La2Au (Fm-3m)

This crystal was modelled from Ba2Au (Fm-3m) by replacing Ba by La.

How was it computed?
The geometry is from r2SCAN (our DFT code, 500 eV cutoff) under symmetry constraints. Values from the hybrid HSE06 (our DFT code) follow a separate relaxation.

Computing times, on virtual CPUs of a shared AMD EPYC server
Method | k-points | One run
r2SCAN (our DFT code) | 9×9×9 | 19 s on 1 CPU
r2SCAN (VASP) | 9×9×9 | not given
r2SCAN+SOC (our DFT code) | 9×9×9 | 29 s on 1 CPU
OFR2 (VASP) | 9×9×9 | not given
HSE06 (our DFT code) | 7×7×7 | 35 s on 2 CPUs
One run is the wall time to compute the 3-atom cell from scratch, at fixed geometry with those k-points, plus any analysis of its bands, orbitals and charges, which differs between methods.

A machine-learned potential finds that this structure, once disturbed, distorts and gains at least 107 meV per atom. The plasma energy is the unscreened one, from the bands' slopes on the Fermi surface, which was sampled on a fine grid of its own, and not on the k-mesh. It is not the plasmon's energy, which is shifted by transitions between bands. Among metals that have been measured, Drude fits to optical data mostly come within 10% of such values for simple and noble metals. They are up to about 40% lower for transition metals and their compounds, and lower still for strongly correlated ones. Spin-orbit coupling can matter with Au: in tests on metals with 5d elements, it lowered the plasma energy by 5% typically and 17% at most. The product ρλ of resistivity and mean free path follows from the Fermi surface alone, which was sampled on a fine grid of its own, and not on the k-mesh. It assumes one mean free path λ for all electrons, and gives neither ρ nor λ by itself. The smaller it is, the less resistivity a thin film's or wire's surfaces add. As a guide to real films it is rough: among metals that have been measured, fits to resistivity against thickness match it for some, and are larger for most, at times tenfold. Spin-orbit coupling can matter with Au: in tests on W and Pt, it raised ρλ by 10 to 25%. HSE06 tends to make a metal's bands too wide and its moments too large, so a GGA is often nearer to measurement.

Where are the atoms?
The crystal is cubic (Fm-3m). Its primitive cell in POSCAR format:
La2Au
1.0
0 3.6859 3.6859
3.6859 0 3.6859
3.6859 3.6859 0
La Au
2 1
Direct
0.25 0.25 0.25
0.75 0.75 0.75
0 0 0

What is known of its stability?
At 0 K, PBEsol in our DFT code finds almost no stiffness against one strain, though HSE06 finds no imaginary vibration at the zone centre.

What does the calculation predict?
Property | Method and value
Formation energy (eV/atom) | r2SCAN gives −0.459, HSE06 gives −0.403
Volume per atom (Å³) | r2SCAN gives 33.38, HSE06 gives 33.79
Drude plasma energy (mean over directions), in eV | r2SCAN gives 4.50
Resistivity times mean free path, ρλ (mean over directions), in 10⁻¹⁶ Ω m² | r2SCAN gives 10.3

It has no band gap in r2SCAN, and the states at the Fermi level are mainly La d. It has none in HSE06 either. Local-orbital PBEsol in the program SIESTA disagrees on the formation energy, giving −0.262 eV/atom.

What has been measured?
A sample of this composition has been made, with a cell that fits Pnma (Ovchinnikov et al., 2021).